Relaxed structures: HfO2

The amount of N in HfO2 was varied, by putting it in place of one O atom in cells of 24, 12 and 6 atoms. In each cell the atoms and the lattice relaxed.

N substituting for O in HfO2 (P42/mnm), 6.25% N, spin-polarized, relaxed in PBEsol:
{"group": "Imm2", "cell": {"a": 6.831, "b": 12.859, "c": 6.876}, "sites": [["Hf", "2a", 0, 0, 0.9938], ["Hf", "2b", 0, 0.5, 0.0001], ["Hf", "4d", 0, 0.1263, 0.5049], ["Hf", "4d", 0, 0.2497, 0.0024], ["Hf", "4d", 0, 0.3754, 0.5001], ["N", "2a", 0, 0, 0.3023], ["O", "2a", 0, 0, 0.6932], ["O", "2b", 0, 0.5, 0.3045], ["O", "2b", 0, 0.5, 0.6955], ["O", "4d", 0, 0.251, 0.3057], ["O", "4d", 0, 0.2534, 0.6983], ["O", "8e", 0.1948, 0.1253, 0.9963], ["O", "8e", 0.1957, 0.3755, 0.0007]]}

N substituting for O in HfO2 (P42/mnm), 12.5% N, spin-polarized, relaxed in PBEsol:
12
Lattice="4.8619 0.0342 3.2191 0.0342 4.8619 3.2191 -0.0342 -4.8619 3.2191" pbc="T T T"
O 0.929 -0.959 1.615
N 1.44 -3.388 3.219
O 3.363 -1.465 3.219
Hf 0.028 0.028 3.219
Hf 4.828 0 3.219
O 1.505 1.505 3.219
Hf 2.438 -2.39 4.842
O 0.929 -0.959 4.823
O 3.903 0.963 4.834
Hf 2.472 2.472 4.815
O 3.4 -1.428 6.438
O 3.903 0.963 8.043

N substituting for O in HfO2 (P42/mnm), 25% N, spin-polarized, relaxed in PBEsol:
6
Lattice="0 0 3.2321 4.8912 0.072 0 0.072 4.8912 0" pbc="T T T"
N 1.506 1.506 0
O 3.473 3.473 0
Hf 4.951 4.951 0
O 3.92 0.991 1.616
Hf 2.529 2.529 1.616
O 0.991 3.92 1.616
